Crystal record: LuIn3GaN5 (R3m)

LuIn3GaN5 was derived from ScIn3GaN5 (R3m; itself made from InN by substitution) by replacing Sc by Lu.

Method
r2SCAN: meta-GGA DFT (our DFT code), gave the structure
HSE06: hybrid DFT (our DFT code), at the r2SCAN geometry

Computing times, on virtual CPUs of a shared AMD EPYC server
Method | k-points | One run
r2SCAN (our DFT code) | 8×8×8 | 2.3 min on 1 CPU
r2SCAN-L (VASP) | 8×8×8 | not given
r2SCAN+rVV10 (our DFT code) | 8×8×8 | 87 s on 1 CPU
HSE06 (our DFT code) | 5×5×5 | 77 s on 2 CPUs
DD-r2SCANH (our DFT code) | 5×5×5 | 2.3 min on 4 CPUs
One run is the wall time to compute the 10-atom cell from scratch, at fixed geometry with those k-points, plus any analysis of its bands, orbitals and charges, which differs between methods. One run of DD-r2SCANH (our DFT code) leaves out the run for its permittivity.

For the thermal conductivity, force constants were fitted to randomly displaced supercells, with k-meshes of their own, for the phonons' Boltzmann equation with three-phonon, four-phonon and isotope scattering. The crystal is perfect, ordered and at its 0 K volume, and conduction and scattering by electrons are left out. With r2SCAN or PBEsol, half of about 90 measured crystals came within a fifth and nine in ten within a factor of 2, not counting the softest and most anharmonic, for which no value is given. A random alloy can conduct several times less than an ordered one, and tens of times less if its masses differ widely. A learned potential lacks long-range dipole forces, and is typically 10 to 25% from DFT.

Properties
Property | r2SCAN | HSE06
Band gap (eV) | 0.60 | 1.23
Formation energy (eV/atom) | −0.476 | n/a
Volume per atom (Å³) | 14.96 | n/a
Mean lattice thermal conductivity at 300 K (W/(m K)) | 38.2 | n/a

In r2SCAN the gap is nearly direct; the valence edge is mainly N p; the conduction edge is mainly N s and In s. PBEsol in our DFT code disagrees on the band gap, giving 0.29 eV.

Stability
At 0 K, r2SCAN finds no imaginary vibration at the zone centre.

Structure
{"space_group": "R3m (No. 160, hexagonal axes)", "abc_angstrom": [3.483, 3.483, 42.716], "angles": [90, 90, 120], "sites": [["N", "3a", 0, 0, 0.05], ["N", "3a", 0, 0, 0.4521], ["N", "3a", 0, 0, 0.8542], ["N", "3a", 0, 0, 0.2457], ["N", "3a", 0, 0, 0.6472], ["Lu", "3a", 0, 0, 0.9986], ["Ga", "3a", 0, 0, 0.2006], ["In", "3a", 0, 0, 0.4017], ["In", "3a", 0, 0, 0.8032], ["In", "3a", 0, 0, 0.5966]]}